Magnetic moments of EuYSi4N7 (P63mc)

The starting structure is Materials Project mp-22517.

VASP relaxed the atoms and the lattice in PBE+U, with PBE PAW potentials (N, Si, Y_sv, Eu), a 520 eV cutoff, Gaussian smearing of 0.05 eV, U = 6 eV on Eu f and 4×4×2 k-points along the computed cell's own vectors. The spins are collinear and spin–orbit coupling is left out, so no moment has an orbital part. An atom's moment is the part within a sphere round it, so the atoms' moments needn't add up to the cell's. In a test, a search of spin orders like the one below ended with antiparallel spins for three in four known antiferromagnets, and with parallel ones for seven in eight ferromagnets.

Computing times, on virtual CPUs of a shared Intel Xeon server
Method | k-points | Work | Runs | Total CPU time
PBE+U (VASP) | 4×4×2 | 1 cell of 26 atoms, relaxed | 4 | 60 min
A total includes any relaxation, mostly from another method's geometry, and further runs for band edges, spin states, other properties or references, whose cells and meshes can differ.

The PBE+U formation energy is against the pure elements, each relaxed by the same method. It includes the fitted corrections of Wang et al. (2021) that the Materials Project uses: −0.361 eV for each N. In a test on known compounds, such values lay typically 0.05 eV per atom from measured enthalpies, and over 0.18 in one case of ten. It doesn't show whether the crystal is stable against other compounds.

Net spin moment of the 26-atom cell: PBE+U gives 14.00 μB
Formation energy: PBE+U gives −1.456 eV/atom
Volume: PBE+U gives 12.04 Å³ per atom

In PBE+U the state given has parallel spins, and a gap at the computed k-points. Its spins started with sizes of 7 μB on Eu. The crystal was first relaxed from a start with parallel spins, and one other pattern of signs was then tried at that geometry. The first state is the one given. The other had antiparallel spins that cancel, and lay within 1 meV per atom of Eu of it, above or below. So small a difference leaves the true order open. The relaxation kept the symmetry of the atoms and their starting spins. Any distortions of under 0.02 Å were then averaged out.

The crystal is hexagonal, P63mc (No. 186), with a = 6.050 Å, c = 9.877 Å. These and the sites are of the conventional cell, and the computed one has 26 atoms.

Element | Site | Position | Spin moment in PBE+U (μB)
N | 2a | 0, 0, 0.3379 | 0.00
N | 6c | 0.3064, 0.1532, 0.0885 | −0.01
N | 6c | 0.5112, 0.0223, 0.3133 | −0.01
Si | 6c | 0.3477, 0.1739, 0.2613 | 0.00
Si | 2a | 0, 0, 0.0287 | 0.00
Y | 2b | 1/3, 2/3, 0.4521 | 0.00
Eu | 2b | 1/3, 2/3, 0.0837 | 6.74

The measured lattice constant a is 6.0123 Å (Li et al., 2004), while PBE+U gives 6.050 Å. The measured lattice constant c is 9.7869 Å (Li et al., 2004), while PBE+U gives 9.877 Å.